Relaxed structures: Re

Biaxial strain was applied to pure Re in the (0001) plane. Positive strain is tensile. The atoms and the rest of the lattice relaxed, so that the only stress is the imposed one.

Re (P63/mmc), -2.4% biaxial strain in the (0001) plane, relaxed in PBE (Quantum ESPRESSO):
{"group": "P6_3/mmc", "cell": {"a": 2.709, "c": 4.552}, "sites": [["Re", "2c", "1/3", "2/3", 0.25]]}

Re (P63/mmc), -1.2% biaxial strain in the (0001) plane, relaxed in PBE (Quantum ESPRESSO):
{"group": "P6_3/mmc", "cell": {"a": 2.742, "c": 4.517}, "sites": [["Re", "2c", "1/3", "2/3", 0.25]]}

Re (P63/mmc), +1.2% biaxial strain in the (0001) plane, relaxed in PBE (Quantum ESPRESSO):
{"group": "P6_3/mmc", "cell": {"a": 2.809, "c": 4.444}, "sites": [["Re", "2c", "1/3", "2/3", 0.25]]}

Re (P63/mmc), +2.4% biaxial strain in the (0001) plane, relaxed in PBE (Quantum ESPRESSO):
{"group": "P6_3/mmc", "cell": {"a": 2.842, "c": 4.407}, "sites": [["Re", "2c", "1/3", "2/3", 0.25]]}

Re (P63/mmc), +2.4% biaxial strain in the (0001) plane, other dimensions held, relaxed in PBE (Quantum ESPRESSO):
{"group": "P6_3/mmc", "cell": {"a": 2.842, "c": 4.481}, "sites": [["Re", "2c", "1/3", "2/3", 0.25]]}
